Hexagonal InZrAg from first principles

InZrAg was built from MgZrAg (P63/mmc) by replacing Mg by In.

How was it computed?
The geometry is from r2SCAN (our DFT code, 500 eV cutoff) under symmetry constraints. Values from PBEsol (our DFT code) follow a separate relaxation.

Computing times, on virtual CPUs of a shared AMD EPYC server
Method | k-points | One run
r2SCAN (our DFT code) | 8×8×6 | 36 s on 1 CPU
PBEsol (our DFT code) | 8×8×6 | 20 s on 1 CPU
TM (VASP) | 8×8×6 | not given
LAK (VASP) | 8×8×6 | not given
HSE06 (our DFT code) | 7×7×5 | 47 s on 4 CPUs
One run is the wall time to compute the 6-atom cell from scratch, at fixed geometry with those k-points, plus any analysis of its bands, orbitals and charges, which differs between methods.

The plasma energy is the unscreened one, from the bands' slopes on the Fermi surface, which was sampled on a fine grid of its own, and not on the k-mesh. It is not the plasmon's energy, which is shifted by transitions between bands. Among metals that have been measured, Drude fits to optical data mostly come within 10% of such values for simple and noble metals. They are up to about 40% lower for transition metals and their compounds, and lower still for strongly correlated ones. The mean over directions is a root mean square, and can be far from the value in any one direction: here the values in the basal plane and along c differ by a factor of up to 2.4. The resistivity is only the part that phonons cause in a perfect, ordered crystal, by the Boltzmann equation with harmonic phonons and no thermal expansion. In tests, half of 74 compounds measured 1.1 to 2 times r2SCAN's value, or 1.2 to 2.1 times PBEsol's, in part from their defects. A quarter measured more, carbides often several times as much, and a few about a third less than was computed. The mean over directions is the inverse of the mean conductivity, and is near a polycrystal's value.

Where are the atoms?
Hexagonal, P63/mmc (No. 194), with a = 4.757 Å, c = 6.251 Å
In 2c (1/3, 2/3, 1/4)
Zr 2a (0, 0, 0)
Ag 2d (2/3, 1/3, 1/4)

What does the calculation predict?
Method | Formation energy (eV/atom) | Volume per atom (Å³) | Resistivity from phonons at 300 K (mean over directions), in μΩ cm | Drude plasma energy (mean over directions), in eV
r2SCAN | −0.244 | 20.42 | n/a | 4.45
PBEsol | −0.252 | 19.79 | 33.6 | 4.52

It has no band gap in r2SCAN, and the states at the Fermi level are mainly Zr d. It has none in HSE06 either. Local-orbital BLYP in the program SIESTA disagrees on the volume per atom, giving 21.95 Å³. LAK in the program VASP disagrees on the volume per atom, giving 21.89 Å³.

What is known of its stability?
At 0 K, r2SCAN finds an imaginary vibration in a supercell of 162 atoms, which may only come from too few k-points, though PBEsol finds no imaginary vibration in a supercell of 108 atoms.